Relaxed structures from a DFT study of Sb on Ba's site in BaTiO3 (P4mm)

They can include metastable forms and reference structures, such as a clean host or a free molecule. Learned potentials proposed many of the starting structures, and made any amorphous part.

A periodic cell (Ba11O36SbTi12, charge +3), relaxed in r2SCAN:
60
Lattice="-3.972 -7.944 -4.1134 3.972 -7.944 4.1134 -7.944 3.972 4.1134" pbc="T T T"
Ti -5.879 -6.043 -2.164
Ti -2.129 -9.771 -2.043
O -7.998 -5.923 -1.965
O -3.957 -5.915 -1.999
O -1.965 -3.942 -1.981
O -5.971 -7.877 -1.876
O -1.954 -7.908 -1.874
O -3.929 -9.918 -1.737
Ba -0.054 -11.988 -0.037
Ba -3.998 -7.89 0.037
Ba -8.001 -3.975 -0.026
Ba -3.99 -3.989 -0.001
O -2.049 -13.911 0.145
O -6.057 -9.949 0.142
O -1.945 -9.924 0.113
O -5.963 -5.935 0.127
O -1.974 -5.935 0.119
O -10.458 -5.53 0.125
O -5.972 -1.969 0.093
O -1.428 -1.557 0.141
Ti -2.041 -6.027 1.949
Ti -6.081 -5.907 1.942
Ti -6.024 -1.997 1.923
Ti -1.991 -9.99 1.96
Ti -5.931 -9.893 2.005
O -7.988 -5.93 2.003
O -1.916 -3.859 2.021
Ti -9.995 -2.022 1.95
O -3.847 -1.952 1.977
O -1.983 -11.86 2.115
O -4.039 -9.979 2.077
O 0.04 -9.911 2.129
O -9.877 -7.962 2.054
O -6.071 -8.027 2.105
O -1.984 -7.934 2.099
O -3.943 -5.961 2.106
O 0.084 -6.016 2.081
O -5.951 -3.965 2.088
O -7.882 -1.97 2.122
Ti -1.938 -1.942 2.069
O -5.949 0.023 2.117
O -7.942 -10.32 2.548
Ba -3.97 -3.964 3.949
Ba -3.984 -7.963 4.059
Ba 0.089 -7.986 4.068
O -6.023 -5.994 4.134
O -1.923 -5.965 4.144
Ba 0.013 -3.994 4.096
Ba -7.94 -3.933 4.096
Ba -7.939 -0.013 4.104
Ba -4 0.018 4.079
O -5.898 -9.941 4.267
O -5.838 -2.018 4.273
Ti -6.063 -6.074 5.933
Ti -1.869 -6.062 5.945
O -3.974 -5.931 6.128
Ti -6.013 -1.924 6.107
O -5.739 -4.073 6.288
O -2.205 -4.06 6.286
Sb -3.98 -4.371 7.346

A periodic cell (Ba11O36SbTi12, charge +1), relaxed in r2SCAN:
60
Lattice="-3.972 -7.944 -4.1134 3.972 -7.944 4.1134 -7.944 3.972 4.1134" pbc="T T T"
Ti -5.866 -6.041 -2.194
O -1.943 -11.943 -2.005
O -3.949 -9.965 -1.978
O -1.939 -7.95 -1.981
O -5.975 -7.93 -1.976
O -7.958 -5.931 -2.011
O -3.95 -5.924 -1.987
Ba -3.966 -7.948 -0.061
Ba -7.949 -3.99 -0.029
Ba -3.973 -3.991 -0.019
O -1.991 -13.886 0.113
O -1.979 -9.932 0.128
O -9.906 -5.982 0.11
O -5.953 -5.971 0.124
O -1.975 -5.966 0.116
O -5.952 -1.984 0.112
O -1.987 -2.005 0.101
O -5.962 -9.946 0.153
Ti -9.995 -5.906 1.915
Ti -9.941 -2.059 1.919
Ti -5.964 -2.017 1.948
Ti -1.958 -1.993 1.912
Ti -1.99 -9.978 1.957
Ti -5.898 -9.87 1.975
Ti -2.038 -6 1.95
Ti -6.012 -5.947 1.952
O -1.962 -11.886 2.113
O -3.98 -9.961 2.108
O 0.038 -9.897 2.1
O -5.976 -7.974 2.117
O -1.98 -7.936 2.118
O -7.916 -5.965 2.109
O -3.95 -5.974 2.1
O 0.047 -5.996 2.107
O -5.947 -3.976 2.097
O -1.962 -3.961 2.101
O -7.926 -1.993 2.107
O -3.968 -1.975 2.094
O -9.884 0.025 2.099
O -5.979 0.02 2.107
O -6.109 -11.923 2.24
O -7.922 -10.101 2.24
Ba -3.959 -3.973 3.998
Ba -7.951 -7.972 4.084
Ba 0.037 -7.962 4.087
Ba -3.957 -7.944 4.094
Ba -7.943 -3.978 4.088
Ba 0.001 -3.981 4.085
Ba -7.955 0.005 4.083
Ba -3.965 -0.013 4.083
O -5.921 -9.916 4.227
O -5.93 -5.947 4.24
O -1.984 -5.946 4.245
O -5.93 -2.007 4.244
Ti -6.016 -6.044 6.075
Ti -1.891 -6.03 6.079
Ti -6.029 -1.917 6.079
O -3.961 -5.796 6.346
O -5.775 -3.973 6.352
Sb -3.972 -3.989 7.459

A periodic cell (Ba11O36SbTi12, charge +2, atomic moments summing to 0.8 μB), relaxed in r2SCAN:
60
Lattice="-3.972 -7.944 -4.1134 3.972 -7.944 4.1134 -7.944 3.972 4.1134" pbc="T T T"
Ti -5.871 -6.046 -2.195
O -1.954 -11.938 -2.016
O -3.945 -9.951 -1.968
O -5.974 -7.918 -1.966
O -1.946 -7.94 -1.989
O -7.962 -5.927 -2.015
O -3.952 -5.922 -1.994
O -1.953 -3.947 -2.019
Ba -3.971 -7.942 -0.049
Ba -7.951 -3.993 -0.034
Ba -3.987 -3.99 -0.013
Ba -0.037 -3.97 -0.037
O -1.986 -13.912 0.103
O -1.988 -9.923 0.127
O -9.941 -5.967 0.103
O -5.954 -5.966 0.118
O -1.987 -5.968 0.106
O -5.961 -1.98 0.106
O -1.948 -1.953 0.083
O -5.976 -9.95 0.17
Ti -2.055 -6.01 1.935
Ti -10.022 -5.889 1.916
Ti -6.03 -5.933 1.943
Ti -9.973 -2.065 1.913
Ti -6.003 -2.015 1.936
Ti -1.986 -1.987 1.908
Ti -1.992 -9.98 1.951
Ti -5.874 -9.838 1.987
Ti 1.881 -5.859 1.957
O -1.965 -11.88 2.099
O -3.992 -9.962 2.112
O 0.027 -9.898 2.101
O -5.99 -7.971 2.117
O -1.99 -7.931 2.118
O -7.918 -5.954 2.095
O -3.957 -5.967 2.099
O 0.033 -5.989 2.101
O -5.948 -3.968 2.091
O -1.963 -3.945 2.082
O -7.92 -1.99 2.092
O -3.942 -1.964 2.073
O -5.981 0.023 2.107
O 2.152 -7.944 2.241
O -6.133 -11.923 2.28
O -7.941 -10.111 2.276
Ba -3.962 -3.96 3.976
Ba -7.976 -7.961 4.07
Ba 0.019 -7.962 4.081
Ba -3.962 -7.934 4.088
Ba -7.962 -3.973 4.08
Ba -0.006 -3.974 4.08
Ba -3.97 -0.009 4.082
O -5.94 -9.921 4.22
O -5.942 -5.94 4.241
O -5.931 -2.002 4.241
O -1.994 -5.93 4.258
Ti -6.048 -6.067 6.066
Ti -1.875 -6.051 6.083
O -3.974 -5.799 6.353
Sb -3.997 -4.002 7.338

A periodic cell (Ba11O36SbTi12, charge +3), relaxed in r2SCAN:
60
Lattice="-3.972 -7.944 -4.1134 3.972 -7.944 4.1134 -7.944 3.972 4.1134" pbc="T T T"
O -3.972 -9.945 -1.992
Ti -1.998 -6.022 -1.964
Ti -5.814 -5.931 -1.961
O -6.007 -7.974 -1.942
O -1.974 -7.971 -1.935
O -3.996 -5.966 -1.784
Ba -3.942 -11.919 -0.023
Ba -0.004 -11.805 -0.003
Ba -3.941 -7.959 0.001
O -1.944 -5.968 0.045
Ba -8.024 -3.968 -0.031
Ba -3.952 -3.921 -0.005
O -1.519 -14.171 0.116
O -5.937 -9.971 0.077
O -9.955 -5.954 0.095
O -6.002 -5.956 0.07
O -5.966 -1.996 0.068
O -1.957 -1.968 0.081
O -2 -9.935 0.157
Ti -5.869 -9.797 1.864
Ti -10.026 -5.871 1.896
Ti -5.902 -1.988 1.903
Ti -1.901 -1.871 1.904
O 1.923 -11.94 2.033
Ti -1.888 -9.858 1.988
Ti -6.048 -5.896 1.951
Ti -2.062 -5.903 1.985
O -8.069 -1.98 1.981
O -1.965 -11.998 2.056
O -4.061 -10.023 2.147
O 0.024 -9.853 2.104
O -7.958 -9.821 2.051
O -5.933 -7.952 2.102
O -2.009 -7.97 2.115
O -7.924 -5.971 2.079
O -3.943 -5.95 2.05
O 0.073 -6.046 2.132
O -5.992 -3.976 2.06
O -1.945 -4.032 2.07
O 1.946 -3.98 2.105
O -4.013 -2 2.063
O -5.963 -0.008 2.064
Ba -3.975 -3.969 3.989
Ba -4 0.03 4.048
Ba -3.971 -7.946 4.075
Ba 0.081 -7.913 4.098
Ba -7.945 -3.983 4.078
O -6.012 -1.985 4.148
Ba -7.973 0.042 4.06
O -6.466 -10.212 4.235
O -5.946 -5.902 4.222
O -2.01 -5.92 4.202
Ti -6.07 -1.835 5.948
Ti -5.857 -6.055 6.076
Ti -1.989 -6.048 6.061
O -3.996 -6.105 6.174
O -0.081 -5.897 6.153
O -2.436 -3.961 6.395
O -5.54 -3.938 6.387
Sb -3.992 -3.299 7.499

A periodic cell (Ba25O78SbTi26, charge +3), relaxed in r2SCAN:
130
Lattice="11.9159 3.972 0 0 11.9159 -4.1134 3.972 0 12.3402" pbc="T T T"
O 5.956 13.883 -4.021
Ti 5.909 9.929 -2.168
Ti 9.912 9.998 -2.172
O 1.973 7.961 -2.098
O 3.95 9.932 -2.107
O 9.985 11.932 -2.099
O 8.099 13.904 -2.132
O 0.026 5.95 -2.012
O 5.971 7.913 -2.016
O 8.001 9.9 -2.019
Ti 1.851 10.077 -2.017
O 6 11.893 -2.019
Ti 9.982 14.023 -2.014
O 2.018 11.94 -1.865
O 11.944 13.894 -1.754
Ba 3.968 7.936 -0.052
Ba 7.949 7.93 -0.052
Ba 7.956 11.906 -0.059
Ba 7.974 3.943 -0.021
Ba 3.97 3.967 -0.018
Ba 11.913 7.905 -0.002
Ba 4 11.914 -0.024
Ba 11.907 11.883 0.01
O 5.982 5.932 0.082
O 9.872 5.914 0.144
O 1.986 5.953 0.081
O 2.018 9.924 0.063
O 5.95 9.913 0.068
O 9.943 9.93 0.082
O 9.899 13.911 0.066
O 2.063 1.942 0.157
Ti 5.902 1.983 1.934
Ti 2.001 5.924 1.927
Ti 6.001 5.933 1.918
Ti 9.966 5.908 1.935
Ti 1.988 9.89 1.932
Ti 5.982 9.88 1.911
Ti 9.929 9.878 1.922
Ti 1.909 1.968 1.95
Ti 9.93 13.889 1.951
O 4.039 1.971 2.114
O 1.997 3.965 2.097
O 5.988 3.955 2.088
O 3.966 5.946 2.08
O 7.929 5.951 2.115
O 11.924 5.981 2.118
O 1.984 7.948 2.073
O 5.961 7.935 2.064
O 9.934 7.957 2.091
O 3.972 9.918 2.078
O 7.947 9.924 2.057
O 11.917 9.921 2.098
O 5.975 11.923 2.069
O 9.919 11.945 2.086
O 11.909 13.905 2.06
O 9.927 4.011 2.246
Ba 3.983 7.891 4.032
Ba 7.988 7.901 4.045
Ba 3.984 11.897 3.952
Ba 7.963 11.909 4.039
Ba 11.883 11.862 4.028
Ba 3.982 3.959 4.06
Ba 7.932 3.985 4.106
Ba 11.919 7.945 4.092
O 6.003 9.895 4.142
O 13.857 13.866 4.135
O 1.991 2.013 4.241
O 6.01 1.986 4.2
Ba 11.906 4.03 4.169
O 5.954 5.965 4.247
O 9.909 9.927 4.243
O 13.911 9.934 4.243
O 9.94 13.89 4.234
O 9.941 5.983 4.275
Ti 6.075 9.817 5.945
Ti 13.795 13.785 5.935
Ti 5.971 1.943 6.029
Ti 5.968 5.896 6.076
Ti 13.91 5.932 6.061
Ti 9.917 5.965 6.103
O 3.964 9.948 6.131
Ti 10.004 9.917 6.083
Ti 13.949 9.861 6.077
Ti 9.911 13.874 6.073
O 3.993 1.997 6.189
O 7.937 2 6.236
O 5.957 3.989 6.222
O 9.929 3.976 6.232
O 13.906 3.974 6.197
O 3.965 5.973 6.233
O 7.936 5.972 6.233
O 9.916 7.966 6.25
O 13.912 7.965 6.236
O 11.905 9.94 6.216
O 9.938 11.929 6.226
O 11.954 13.922 6.236
O 11.94 5.976 6.263
O 5.946 7.98 6.26
O 7.893 9.965 6.253
O 5.745 11.805 6.292
O 13.905 11.956 6.252
Sb 3.971 11.509 7.358
Ba 3.982 3.974 8.191
Ba 7.926 3.958 8.197
Ba 11.895 3.984 8.175
Ba 7.948 7.935 8.213
Ba 11.924 7.931 8.22
Ba 3.966 7.954 8.205
Ba 7.907 11.889 8.221
Ba 11.895 11.897 8.221
O 9.915 5.95 8.349
O 9.948 9.927 8.333
O 13.913 9.917 8.332
O 5.877 1.926 8.43
O 5.959 5.939 8.351
O 14.013 5.904 8.408
O 5.424 10.361 8.358
O 14.451 14.344 8.367
Ti 9.852 5.934 10.195
Ti 13.849 5.979 10.236
Ti 5.892 6.053 10.184
O 7.911 1.911 10.327
Ti 6.005 2.01 10.254
O 9.915 3.938 10.333
O 7.948 5.925 10.333
O 11.986 5.873 10.318
O 14.008 7.849 10.346
O 5.871 3.855 10.362
O 14.116 3.866 10.397
O 3.981 1.577 10.818

A periodic cell (Ba25O78SbTi26, charge +1), relaxed in r2SCAN:
130
Lattice="11.9159 3.972 0 0 11.9159 -4.1134 3.972 0 12.3402" pbc="T T T"
Ti 5.923 9.928 -2.15
Ti 1.924 9.995 -2.184
Ti 9.914 9.991 -2.153
Ti 9.959 13.96 -2.19
O 0.019 5.941 -2
O 1.994 7.915 -2.002
O 5.976 7.914 -1.996
O 3.998 9.913 -2.003
O 7.976 9.902 -2.004
O 2.02 11.906 -1.974
O 5.977 11.898 -2.003
O 9.946 11.891 -2.007
O 7.959 13.893 -2.007
O 11.926 13.862 -1.975
Ba 3.984 3.969 -0.002
Ba 7.962 3.967 -0.014
Ba 3.971 7.942 -0.023
Ba 7.947 7.941 -0.015
Ba 11.922 7.922 -0.017
Ba 3.978 11.904 -0.033
Ba 7.958 11.914 -0.033
Ba 11.917 11.907 -0.01
O 2.014 1.993 0.117
O 5.966 1.976 0.108
O 1.994 5.946 0.106
O 5.969 5.95 0.111
O 9.922 5.968 0.12
O 1.988 9.923 0.12
O 5.971 9.921 0.112
O 9.939 9.92 0.109
O 9.941 13.9 0.128
Ti 1.953 1.94 1.924
Ti 2.001 5.919 1.948
Ti 9.986 5.906 1.925
Ti 1.987 9.896 1.947
Ti 5.97 9.905 1.948
Ti 9.941 9.89 1.947
Ti 5.958 1.976 1.951
Ti 5.994 5.941 1.953
Ti 9.939 13.876 1.953
O 3.99 1.972 2.105
O 1.993 3.974 2.107
O 5.966 3.965 2.107
O 9.915 3.968 2.137
O 7.945 5.949 2.108
O 3.975 5.957 2.108
O 11.926 5.979 2.136
O 1.992 7.95 2.113
O 5.969 7.943 2.111
O 9.941 7.952 2.108
O 3.984 9.927 2.103
O 7.95 9.927 2.111
O 11.923 9.929 2.108
O 5.969 11.919 2.101
O 9.932 11.924 2.113
O 11.925 13.905 2.121
Ba 3.979 11.904 4.012
Ba 3.976 3.945 4.066
Ba 7.954 3.957 4.086
Ba 11.919 3.963 4.081
Ba 3.983 7.917 4.067
Ba 7.976 7.916 4.067
Ba 11.924 7.932 4.084
Ba 7.966 11.899 4.068
Ba 11.92 11.889 4.066
O 1.989 1.981 4.24
O 5.969 1.979 4.23
O 5.963 5.95 4.239
O 9.941 5.952 4.247
O 5.953 9.938 4.245
O 9.939 9.928 4.244
O 13.912 9.923 4.246
O 9.937 13.894 4.248
O 13.925 13.911 4.252
Ti 5.967 1.953 6.062
Ti 5.971 5.899 6.072
Ti 9.943 5.936 6.074
Ti 13.904 5.92 6.065
Ti 6.039 9.85 6.077
Ti 9.985 9.918 6.079
Ti 13.935 9.866 6.08
Ti 13.848 13.819 6.081
Ti 9.937 13.89 6.079
O 3.982 1.994 6.22
O 7.944 1.993 6.231
O 5.963 3.982 6.228
O 9.937 3.983 6.236
O 13.906 3.978 6.22
O 3.976 5.955 6.232
O 7.938 5.974 6.228
O 11.924 5.969 6.235
O 5.931 7.971 6.222
O 9.927 7.962 6.233
O 13.907 7.957 6.234
O 11.922 9.944 6.229
O 7.922 9.967 6.22
O 9.949 11.924 6.234
O 13.942 11.944 6.225
O 11.944 13.928 6.22
O 3.976 10.082 6.355
O 5.801 11.903 6.36
Sb 3.979 11.91 7.46
Ba 3.976 3.974 8.204
Ba 7.956 3.977 8.189
Ba 11.911 3.969 8.19
Ba 7.953 7.936 8.213
Ba 11.906 7.945 8.206
Ba 3.975 7.961 8.206
Ba 7.936 11.907 8.216
Ba 11.909 11.907 8.225
O 5.962 5.953 8.35
O 9.934 9.921 8.344
O 13.911 9.926 8.341
O 13.889 13.88 8.343
O 5.951 1.959 8.363
O 9.934 5.948 8.358
O 13.926 5.933 8.36
O 5.981 9.905 8.351
Ti 6.028 2.054 10.195
Ti 5.922 6.024 10.192
Ti 9.877 5.952 10.198
Ti 13.831 6.025 10.194
O 7.933 1.938 10.333
O 5.935 3.917 10.337
O 9.925 3.946 10.348
O 7.957 5.929 10.341
O 11.953 5.904 10.336
O 13.948 7.897 10.334
O 3.984 1.812 10.469
O 14.072 3.962 10.473

A periodic cell (Ba25O78SbTi26, charge +2, atomic moments summing to 0.9 μB), relaxed in r2SCAN:
130
Lattice="11.9159 3.972 0 0 11.9159 -4.1134 3.972 0 12.3402" pbc="T T T"
Ti 5.928 9.917 -2.152
Ti 1.926 9.973 -2.188
Ti 9.918 9.97 -2.152
Ti 9.955 13.932 -2.191
O 1.988 7.929 -2.002
O 5.968 7.923 -1.997
O 3.989 9.921 -2.002
O 7.961 9.912 -1.999
O 11.919 9.922 -1.997
O 2.018 11.914 -1.977
O 5.969 11.912 -2.001
O 9.936 11.91 -2.004
O 7.954 13.902 -2.005
O 11.923 13.872 -1.977
Ba 3.979 3.971 -0.007
Ba 7.958 3.965 -0.011
Ba 3.964 7.947 -0.031
Ba 7.938 7.944 -0.019
Ba 11.916 7.926 -0.015
Ba 3.973 11.906 -0.032
Ba 7.95 11.918 -0.031
Ba 11.913 11.911 -0.017
O 2.009 1.996 0.114
O 5.962 1.978 0.114
O 1.99 5.948 0.115
O 5.962 5.954 0.118
O 9.915 5.972 0.114
O 1.985 9.922 0.128
O 5.963 9.921 0.121
O 9.931 9.922 0.117
O 9.936 13.897 0.135
Ti 1.947 1.932 1.921
Ti 9.977 5.9 1.92
Ti 1.978 9.913 1.949
Ti 5.952 1.969 1.953
Ti 1.99 5.93 1.951
Ti 5.979 5.948 1.956
Ti 5.957 9.919 1.951
Ti 9.928 9.902 1.953
Ti 9.93 13.889 1.959
O 3.983 1.983 2.107
O 1.992 3.971 2.113
O 5.961 3.969 2.113
O 9.908 3.974 2.135
O 3.977 5.952 2.116
O 7.944 5.953 2.113
O 11.921 5.985 2.133
O 1.992 7.933 2.121
O 5.966 7.935 2.12
O 9.933 7.946 2.114
O 3.981 9.914 2.109
O 7.947 9.915 2.119
O 11.922 9.919 2.115
O 5.966 11.903 2.111
O 9.93 11.906 2.122
O 7.944 13.894 2.124
O 11.923 13.887 2.127
O 13.904 15.877 2.113
Ba 3.972 11.904 4.027
Ba 3.97 3.944 4.086
Ba 7.948 3.958 4.097
Ba 11.914 3.961 4.078
Ba 3.98 7.924 4.088
Ba 7.968 7.914 4.091
Ba 11.916 7.929 4.099
Ba 7.956 11.903 4.085
Ba 11.913 11.892 4.082
O 1.984 1.976 4.246
O 5.962 1.977 4.236
O 5.959 5.945 4.248
O 9.937 5.947 4.254
O 5.949 9.934 4.261
O 9.935 9.922 4.252
O 13.91 9.918 4.251
O 9.934 13.891 4.255
O 13.923 13.905 4.264
Ti 5.958 1.965 6.064
Ti 5.961 5.906 6.081
Ti 9.934 5.942 6.079
Ti 13.895 5.932 6.066
Ti 6.034 9.848 6.091
Ti 9.974 9.919 6.085
Ti 13.922 9.874 6.083
Ti 13.844 13.818 6.09
Ti 9.932 13.887 6.083
O 3.98 1.978 6.224
O 5.961 3.963 6.235
O 9.937 3.965 6.243
O 3.976 5.944 6.237
O 7.939 5.96 6.236
O 11.922 5.956 6.241
O 13.906 7.94 6.238
O 5.93 7.957 6.23
O 9.928 7.95 6.238
O 11.926 9.936 6.232
O 7.926 9.959 6.227
O 9.947 11.918 6.238
O 13.939 11.93 6.23
O 11.94 13.923 6.228
O 3.974 10.079 6.365
O 5.799 11.905 6.367
Sb 3.974 11.906 7.468
Ba 3.971 3.966 8.205
Ba 7.951 3.97 8.196
Ba 11.914 3.963 8.199
Ba 7.951 7.929 8.217
Ba 11.905 7.943 8.207
Ba 3.974 7.95 8.213
Ba 7.932 11.901 8.22
Ba 11.906 11.894 8.228
O 5.977 9.903 8.346
O 9.93 9.918 8.348
O 13.885 13.876 8.341
O 5.946 1.959 8.375
O 5.956 5.948 8.355
O 9.932 5.944 8.364
O 13.92 5.933 8.375
O 13.906 9.922 8.35
Ti 6.022 2.052 10.203
Ti 9.884 5.943 10.198
Ti 5.928 6.01 10.191
Ti 13.827 6.023 10.204
O 7.93 1.943 10.341
O 5.928 3.936 10.34
O 7.943 5.935 10.342
O 11.939 5.91 10.341
O 13.936 7.914 10.339
O 9.92 3.952 10.35
O 3.978 1.817 10.479
O 14.066 3.964 10.48

A periodic cell (Ba11O36SbTi12, charge +3), relaxed in r2SCAN:
60
Lattice="-3.972 -7.944 -4.1134 3.972 -7.944 4.1134 -7.944 3.972 4.1134" pbc="T T T"
Ti -5.836 -6.051 -2.187
O -5.969 -7.932 -1.985
O -7.987 -5.958 -1.959
O -3.963 -5.922 -1.992
Ti -2.056 -9.784 -1.946
O -3.992 -9.972 -1.823
O -1.961 -7.914 -1.832
Ba -0.013 -11.961 -0.012
Ba -3.994 -7.903 -0.008
Ba -7.952 -3.993 -0.028
Ba -3.956 -3.984 -0.017
O -2.025 -13.858 0.129
O -1.967 -9.933 0.06
O -5.968 -5.97 0.127
O -1.972 -5.936 0.132
O -10.501 -5.401 0.128
O -5.968 -1.971 0.087
O -1.839 -1.996 0.12
O -6.041 -9.912 0.184
Ti -2.017 -5.992 1.95
Ti -5.989 -5.922 1.939
Ti -9.912 -2.049 1.949
Ti -5.941 -2.021 1.917
Ti -1.901 -1.98 1.941
Ti -1.984 -9.961 1.979
Ti -5.88 -9.84 1.989
O -8.052 -5.94 2
Ti 1.928 -5.873 2.044
O -1.971 -11.848 2.112
O -3.992 -9.943 2.086
O 0.041 -9.891 2.108
O -9.888 -7.959 2.053
O -6.041 -7.978 2.144
O -1.991 -7.958 2.089
O -3.999 -5.985 2.1
O 0.073 -6.035 2.108
O -5.978 -3.989 2.076
O -1.961 -3.989 2.117
O -7.925 -1.987 2.123
O -3.986 -1.99 2.057
O -9.894 0.011 2.09
O -5.97 0.005 2.156
O 2.291 -8.027 2.409
O -7.876 -10.248 2.467
Ba -3.966 -3.967 3.937
Ba -3.976 -7.957 4.087
Ba 0.094 -8 4.091
Ba -0.006 -3.985 4.116
Ba -7.914 -3.941 4.111
Ba -7.923 -0.012 4.114
Ba -3.971 -0.015 4.086
O -5.917 -10.019 4.25
O -1.934 -6.022 4.16
O -5.984 -5.931 4.231
O -5.853 -2.066 4.34
Ti -1.852 -6.097 5.949
Ti -6.032 -6.086 6.054
O -3.937 -5.875 6.191
O -2.11 -4.027 6.207
Sb -3.784 -4.215 7.274

A periodic cell (Ba11O36SbTi12, charge +3), relaxed in r2SCAN:
60
Lattice="-3.972 -7.944 -4.1134 3.972 -7.944 4.1134 -7.944 3.972 4.1134" pbc="T T T"
Ti -5.913 -5.815 -2.277
O -2.017 -11.831 -2.063
O -7.865 -5.968 -2.064
O -3.926 -5.882 -2.05
O -5.887 -9.841 -0.139
Ba -3.989 -7.931 -0.114
Ba -7.896 -3.935 -0.056
O -1.962 -13.666 0.039
O -2.046 -9.891 0.042
Ba -4.009 -3.965 -0.039
O -2.078 -2.052 0.014
Sb -0.701 -0.685 0.023
O -5.932 -5.979 0.052
O -9.711 -5.91 0.053
O -1.985 -5.947 0.087
O -5.951 -1.943 0.112
O 0.021 -1.759 1.572
O -1.77 0.039 1.576
Ti -2.085 -9.88 1.885
Ti -5.91 -5.985 1.893
Ti -2.032 -5.999 1.911
Ti -9.804 -5.898 1.852
Ti -10.001 -2.065 1.891
Ti -6.039 -2.032 1.937
Ti 1.836 -10.063 1.978
O 0.016 -9.865 2.043
O -7.872 -9.831 2.049
Ti 1.954 -5.841 2.046
O -1.958 -11.863 2.078
O -5.88 -11.816 2.056
O -3.937 -9.869 2.065
O -5.914 -7.86 2.096
O -1.987 -7.904 2.071
O 0.037 -5.98 2.134
O -7.913 -5.913 2.099
O -3.937 -5.91 2.071
O -1.95 -3.951 2.101
O -9.885 -3.92 2.079
O -5.923 -3.928 2.081
O -7.932 -1.97 2.064
O -3.959 -1.931 2.109
Ti -6.039 -9.988 2.188
Ti -2.147 -2.123 2.163
O -5.984 0.072 2.16
O 2.224 -7.87 2.602
Ba -7.925 -7.877 4.035
O -5.944 -9.905 4.123
Ba -3.969 -7.922 4.078
Ba -0.124 -7.907 4.099
Ba -7.937 -3.961 4.057
Ba -0.052 -3.944 4.094
Ba -7.924 -0.103 4.086
Ba -3.953 -0.017 4.105
Ba -3.987 -3.964 4.206
O -5.861 -5.852 4.309
O -2.072 -5.933 4.342
O -5.954 -2.056 4.326
O -5.912 -7.917 6.162
Ti -1.884 -5.97 6.178
O -3.919 -5.704 6.715

A periodic cell (Ba11O36SbTi12, charge +1), relaxed in r2SCAN:
60
Lattice="-3.972 -7.944 -4.1134 3.972 -7.944 4.1134 -7.944 3.972 4.1134" pbc="T T T"
Ti -5.899 -6.029 -2.179
O -1.984 -11.922 -2.01
O -3.938 -9.925 -1.962
O -5.961 -7.898 -1.962
O -1.955 -7.927 -1.982
O -7.959 -5.945 -2.014
O -3.957 -5.915 -1.988
O -1.967 -3.952 -2.004
Ba -3.991 -7.95 -0.015
Ba -0.027 -7.947 -0.026
Ba -7.978 -3.986 -0.037
Ba -3.996 -3.979 0.005
Ba -0.026 -4.001 -0.013
O -1.985 -13.915 0.105
O -5.97 -9.926 0.057
O -1.978 -9.924 0.122
O -1.99 -5.959 0.126
O -9.966 -5.939 0.102
O -5.955 -5.94 0.113
O -5.967 -1.981 0.119
O -1.803 -1.803 0.091
Ti -6.023 -5.994 1.949
Ti -10.019 -5.895 1.932
Ti -10.007 -2.069 1.891
Ti -6.043 -9.981 2.008
Ti -2.065 -9.984 1.958
Ti -2.045 -6.015 1.959
Ti -6.04 -2.027 1.963
O -5.971 -11.879 2.102
O -1.974 -11.891 2.104
O -7.918 -9.923 2.087
O -3.959 -9.921 2.096
O 0.034 -9.903 2.128
O -5.954 -7.924 2.099
O -1.977 -7.916 2.123
O 0.041 -5.984 2.116
O -7.933 -5.947 2.092
O -3.947 -5.936 2.11
O -5.949 -3.94 2.117
O -1.961 -3.909 2.077
O -7.94 -1.979 2.095
O -3.916 -1.961 2.067
Ti -2.018 -2.005 2.117
O -5.987 0.04 2.119
O 2.143 -7.943 2.261
Ba -7.982 -7.977 4.059
Ba -3.983 -7.955 4.075
Ba -0.031 -7.959 4.11
Ba -3.992 -3.977 4.072
Ba -0.013 -3.977 4.103
Ba -3.998 0.009 4.1
O -5.948 -9.907 4.189
O -5.957 -5.947 4.223
O -2.011 -5.944 4.247
O -5.959 -2.006 4.24
Ti -6.083 -6.077 6.033
Ti -1.911 -5.989 6.089
Ti -6.016 -1.904 6.086
O -3.98 -5.806 6.367
Sb -4.349 -4.355 7.762

A periodic cell (Ba11O36SbTi12, charge +3), relaxed in HSE06:
60
Lattice="-3.972 -7.944 -4.1134 3.972 -7.944 4.1134 -7.944 3.972 4.1134" pbc="T T T"
Ti -5.882 -6.051 -2.168
Ti -2.167 -9.711 -2.065
O -8.014 -5.921 -1.953
O -3.96 -5.895 -1.991
O -1.967 -3.942 -1.981
O -5.967 -7.85 -1.851
O -1.959 -7.9 -1.845
O -3.904 -9.892 -1.694
Ba -0.07 -11.997 -0.061
Ba -8.004 -3.971 -0.057
Ba -4.018 -7.88 0.047
Ba -3.997 -3.998 0.008
O -1.937 -9.931 0.136
O -1.974 -5.933 0.147
O -5.981 -1.969 0.117
O -2.069 -13.905 0.183
O -6.076 -9.957 0.166
O -5.966 -5.93 0.165
O -10.489 -5.489 0.155
O -1.4 -1.528 0.167
Ti -1.986 -10.008 1.931
Ti -2.05 -6.062 1.946
Ti -6.125 -5.885 1.944
Ti -10.018 -2.004 1.949
Ti -6.051 -1.993 1.905
Ti -5.926 -9.893 1.971
O -7.985 -5.912 1.99
O -1.882 -3.811 2.011
O -3.8 -1.935 1.952
Ti -1.941 -1.941 2.023
O -1.98 -11.838 2.123
O -4.052 -9.981 2.073
O 0.047 -9.917 2.13
O -6.09 -8.057 2.112
O -9.87 -7.991 2.05
O -1.987 -7.93 2.096
O -3.911 -5.962 2.116
O 0.11 -6.029 2.071
O -5.949 -3.967 2.094
O -7.863 -1.973 2.136
O -5.942 0.023 2.114
O -7.937 -10.36 2.615
Ba -3.958 -3.969 3.913
Ba -3.988 -7.971 4.034
Ba 0.096 -7.993 4.049
O -6.036 -6.014 4.141
O -1.896 -5.974 4.144
Ba 0.023 -3.994 4.075
Ba -7.953 -3.927 4.09
Ba -7.956 -0.015 4.089
Ba -3.995 0.015 4.058
O -5.876 -9.939 4.314
O -5.81 -2.03 4.291
Ti -6.076 -6.086 5.913
Ti -1.853 -6.072 5.917
O -3.969 -5.958 6.125
Ti -6.016 -1.916 6.084
O -5.736 -4.109 6.272
O -2.204 -4.089 6.273
Sb -3.979 -4.386 7.319
